Relaxed structures: Cs2Nb2I3Br3

In Cs2Nb2I3Br3, one I atom in 9 (5-fold site) was replaced by Cl, Se or Te. All runs used one cell of 30 atoms, in which the atoms and the lattice relaxed.

Cl substituting for I (5-fold site) in Cs2Nb2I3Br3 (Amm2), 1 in 9, relaxed in LDA:
30
Lattice="-5.7282 -7.9341 -0.0205 5.7142 -3.9392 7.0252 -5.726 3.9836 7.0598" pbc="T T T"
I -2.866 0.036 2.522
Cs -2.84 -3.979 2.657
Br -5.746 -3.995 4.721
Cs -5.718 -7.856 4.825
Br -0.015 -3.94 4.821
Cs -5.761 0.035 4.802
Cs 0.011 -7.889 4.903
Br -2.871 -9.823 5.729
Br -2.879 -6.018 5.728
Br -2.899 -1.949 5.682
Br -2.848 1.9 5.763
Nb -7.345 -3.986 6.931
Nb -4.113 -3.974 6.92
Nb -9.729 -3.981 6.986
Nb -1.728 -3.955 6.969
Nb 1.659 -3.923 6.981
Nb 4.041 -3.933 6.982
Cl -5.716 -5.777 7.808
I 0.041 -9.86 8.134
I -0.008 -5.973 8.14
I -5.726 -1.889 8.072
I -0.069 -1.87 8.114
I -5.732 1.934 8.152
I -8.474 -4.06 9.53
I -2.977 -4.025 9.514
Cs -2.958 -7.865 9.584
Cs -2.829 0.068 9.676
Br -5.725 -7.891 11.858
Br -2.856 -5.899 12.735
Br -2.878 -1.962 12.767

Se substituting for I (5-fold site) in Cs2Nb2I3Br3 (Amm2), 1 in 9, relaxed in LDA:
30
Lattice="-5.8087 -7.8571 -0.041 5.8114 -3.8943 6.9322 -5.8139 3.9682 6.9759" pbc="T T T"
I -2.918 -7.821 2.455
I -2.899 -0.009 2.495
Cs -2.9 -3.924 2.572
Cs 0.013 -7.875 4.627
Br -5.812 -3.924 4.718
Cs -5.821 -7.691 4.817
Br -0.007 -3.928 4.75
Cs -5.811 0.018 4.751
Br -2.908 -9.762 5.575
Br -2.892 -5.942 5.633
Br -2.919 1.958 5.622
Br -2.916 -1.93 5.652
Nb -7.432 -3.968 6.9
Nb -4.188 -3.971 6.901
Nb -9.896 -3.928 6.884
Nb -1.726 -3.929 6.887
Nb 1.706 -3.916 6.873
Nb 4.101 -3.919 6.871
Se -5.817 -5.71 7.917
I -0.007 -9.75 7.951
I -0.003 -5.936 8.009
I -5.801 -1.884 8.034
I -0.001 -1.884 7.993
I -5.805 1.929 8.053
Cs -3.064 -7.656 9.33
I -2.898 -3.851 9.428
Cs -2.75 0.207 9.404
Br 0.003 0.047 11.723
Br -2.889 -5.826 12.581
Br -2.912 -1.971 12.602
